Relaxed structures: Ti6TaMoGe4

In Ti6TaMoGe4, every Ta atom was replaced by Nb or W. Each began in the structure of Ti6TaMoGe4, and the atoms and the lattice relaxed within its symmetry.

Ti6TaMoGe4 (C2/m), relaxed in vdW-DF3-opt2 (Quantum ESPRESSO):
{"group": "C2/m", "cell": {"a": 8.461, "b": 6.972, "c": 6.685, "beta": 108.4}, "sites": [["Ge", "4i", 0.1709, 0, 0.6905], ["Ge", "4i", 0.1751, 0.5, 0.6927], ["Mo", "2b", 0, 0.5, 0], ["Ta", "2a", 0, 0, 0], ["Ti", "4e", 0.25, 0.25, 0], ["Ti", "8j", 0.0869, 0.2539, 0.3488]]}

Ti6TaMoGe4 (C2/m), relaxed in HSE12s (our DFT code):
{"group": "C2/m", "cell": {"a": 8.379, "b": 7.08, "c": 6.644, "beta": 108.16}, "sites": [["Ge", "4i", 0.1676, 0, 0.689], ["Ge", "4i", 0.1781, 0.5, 0.6935], ["Mo", "2b", 0, 0.5, 0], ["Ta", "2a", 0, 0, 0], ["Ti", "4e", 0.25, 0.25, 0], ["Ti", "8j", 0.0867, 0.2575, 0.349]]}

Ti6NbMoGe4 (C2/m), relaxed in PBEsol (our DFT code):
{"group": "C2/m", "cell": {"a": 8.405, "b": 6.934, "c": 6.665, "beta": 108.33}, "sites": [["Ge", "4i", 0.1719, 0, 0.6904], ["Ge", "4i", 0.1741, 0.5, 0.6922], ["Mo", "2b", 0, 0.5, 0], ["Nb", "2a", 0, 0, 0], ["Ti", "4e", 0.25, 0.25, 0], ["Ti", "8j", 0.0867, 0.2529, 0.3479]]}

Ti6NbMoGe4 (C2/m), relaxed in HSE06 (our DFT code):
{"group": "C2/m", "cell": {"a": 8.447, "b": 7.02, "c": 6.654, "beta": 108.34}, "sites": [["Ge", "4i", 0.1704, 0, 0.6898], ["Ge", "4i", 0.1756, 0.5, 0.6929], ["Mo", "2b", 0, 0.5, 0], ["Nb", "2a", 0, 0, 0], ["Ti", "4e", 0.25, 0.25, 0], ["Ti", "8j", 0.0866, 0.2548, 0.3481]]}

Ti6MoWGe4 (C2/m), relaxed in PBEsol (our DFT code):
{"group": "C2/m", "cell": {"a": 8.406, "b": 6.925, "c": 6.585, "beta": 108.59}, "sites": [["Ge", "4i", 0.1723, 0, 0.6899], ["Ge", "4i", 0.1727, 0.5, 0.6903], ["Mo", "2b", 0, 0.5, 0], ["Ti", "4e", 0.25, 0.25, 0], ["Ti", "8j", 0.0866, 0.25, 0.3466], ["W", "2a", 0, 0, 0]]}

Ti6MoWGe4 (C2/m), relaxed in vdW-DF3-opt2 (Quantum ESPRESSO):
{"group": "C2/m", "cell": {"a": 8.452, "b": 6.959, "c": 6.612, "beta": 108.62}, "sites": [["Ge", "4i", 0.1724, 0.5, 0.6906], ["Ge", "4i", 0.1726, 0, 0.6903], ["Mo", "2b", 0, 0.5, 0], ["Ti", "4e", 0.25, 0.25, 0], ["Ti", "8j", 0.0868, 0.2497, 0.3471], ["W", "2a", 0, 0, 0]]}

Ti6MoWGe4 (C2/m), relaxed in HSE06 (our DFT code):
{"group": "C2/m", "cell": {"a": 8.477, "b": 6.988, "c": 6.573, "beta": 108.8}, "sites": [["Ge", "4i", 0.1715, 0, 0.6895], ["Ge", "4i", 0.1734, 0.5, 0.6906], ["Mo", "2b", 0, 0.5, 0], ["Ti", "4e", 0.25, 0.25, 0], ["Ti", "8j", 0.0868, 0.2508, 0.3477], ["W", "2a", 0, 0, 0]]}

Ti6MoWGe4 (C2/m), relaxed in HSE12s (our DFT code):
{"group": "C2/m", "cell": {"a": 8.432, "b": 7.011, "c": 6.567, "beta": 108.71}, "sites": [["Ge", "4i", 0.1711, 0, 0.6899], ["Ge", "4i", 0.1738, 0.5, 0.6911], ["Mo", "2b", 0, 0.5, 0], ["Ti", "4e", 0.25, 0.25, 0], ["Ti", "8j", 0.087, 0.2513, 0.3481], ["W", "2a", 0, 0, 0]]}
